ZrInGa2 (I-4m2)

ZrInGa2 was modelled from ZrInAl2 (I-4m2) by replacing Al by Ga.

How was it computed?
Structure relaxed by r2SCAN in our DFT code. Relaxed separately: the hybrid HSE06 (our DFT code).

Computing times, on virtual CPUs of a shared AMD EPYC server
Method | k-points | One run
r2SCAN (our DFT code) | 10×10×10 | 48 s on 1 CPU
MS1 (VASP) | 10×10×10 | not given
SCAN (VASP) | 10×10×10 | not given
HSE06 (our DFT code) | 8×8×8 | 43 s on 4 CPUs
HISS (our DFT code) | 8×8×8 | 44 s on 4 CPUs
One run is the wall time to compute the 4-atom cell from scratch, at fixed geometry with those k-points, plus any analysis of its bands, orbitals and charges, which differs between methods.

The plasma energy is the unscreened one, from the bands' slopes on the Fermi surface, which was sampled on a fine grid of its own, and not on the k-mesh. It is not the plasmon's energy, which is shifted by transitions between bands. Among metals that have been measured, Drude fits to optical data mostly come within 10% of such values for simple and noble metals. They are up to about 40% lower for transition metals and their compounds, and lower still for strongly correlated ones. The mean over directions is a root mean square. The resistivity is only the part that phonons cause in a perfect, ordered crystal, by the Boltzmann equation with harmonic phonons and no thermal expansion. In tests, half of 74 compounds measured 1.1 to 2 times r2SCAN's value, or 1.2 to 2.1 times PBEsol's, in part from their defects. A quarter measured more, carbides often several times as much, and a few about a third less than was computed. The mean over directions is the inverse of the mean conductivity, and is near a polycrystal's value. HSE06 tends to make a metal's bands too wide and its moments too large, so a GGA is often nearer to measurement.

Where are the atoms?
data_ZrInGa2
_symmetry_space_group_name_H-M 'I-4m2'
_symmetry_Int_Tables_number 119
_cell_length_a 3.987
_cell_length_b 3.987
_cell_length_c 9.517
_cell_angle_alpha 90
_cell_angle_beta 90
_cell_angle_gamma 90
loop_
_atom_site_label
_atom_site_fract_x
_atom_site_fract_y
_atom_site_fract_z
Ga1 0 0 0.5
Ga2 0 0.5 0.25
Zr1 0 0 0
In1 0.5 0 0.25

What is known of its stability?
At 0 K, r2SCAN finds no imaginary vibration in a supercell of 256 atoms.

What does the calculation predict?
Property | r2SCAN | HSE06
Formation energy (eV/atom) | −0.449 | −0.460
Volume per atom (Å³) | 18.91 | 18.94
Resistivity from phonons at 300 K (mean over directions), in μΩ cm | 12.1 | n/a
Drude plasma energy (mean over directions), in eV | 5.08 | n/a

It has no band gap in r2SCAN, and the states at the Fermi level are mainly Zr d and Ga p. It has none in HSE06 or HISS either.